Relaxed structures: Zn2SSe

In Zn2SSe, every Zn atom was replaced by Mg or Cd. Each began in the structure of Zn2SSe, and the atoms and the lattice relaxed within its symmetry.

Zn2SSe (R3m), relaxed in PBE (VASP):
{"group": "R3m", "cell": {"a": 3.953, "c": 38.762}, "sites": [["S", "3a", 0, 0, 0.311], ["S", "3a", 0, 0, 0.5644], ["Se", "3a", 0, 0, 0.0605], ["Se", "3a", 0, 0, 0.8139], ["Zn", "3a", 0, 0, 0.25], ["Zn", "3a", 0, 0, 0.5036], ["Zn", "3a", 0, 0, 0.7501], ["Zn", "3a", 0, 0, 0.9965]]}

Zn2SSe (R3m), relaxed in LDA (CP2K):
{"group": "R3m", "cell": {"a": 3.853, "c": 37.774}, "sites": [["S", "3a", 0, 0, 0.4355], ["S", "3a", 0, 0, 0.689], ["Se", "3a", 0, 0, 0.1861], ["Se", "3a", 0, 0, 0.9396], ["Zn", "3a", 0, 0, 0.0037], ["Zn", "3a", 0, 0, 0.2499], ["Zn", "3a", 0, 0, 0.4962], ["Zn", "3a", 0, 0, 0.7501]]}

Mg2SSe (R3m), relaxed in PBE (VASP):
{"group": "R3m", "cell": {"a": 4.128, "c": 40.524}, "sites": [["Mg", "3a", 0, 0, 0.0037], ["Mg", "3a", 0, 0, 0.25], ["Mg", "3a", 0, 0, 0.4962], ["Mg", "3a", 0, 0, 0.7499], ["S", "3a", 0, 0, 0.4354], ["S", "3a", 0, 0, 0.6891], ["Se", "3a", 0, 0, 0.186], ["Se", "3a", 0, 0, 0.9397]]}

Cd2SSe (R3m), relaxed in PBE (VASP):
{"group": "R3m", "cell": {"a": 4.288, "c": 42.065}, "sites": [["Cd", "3a", 0, 0, 0.0034], ["Cd", "3a", 0, 0, 0.2499], ["Cd", "3a", 0, 0, 0.4966], ["Cd", "3a", 0, 0, 0.75], ["S", "3a", 0, 0, 0.4355], ["S", "3a", 0, 0, 0.6888], ["Se", "3a", 0, 0, 0.1863], ["Se", "3a", 0, 0, 0.9396]]}
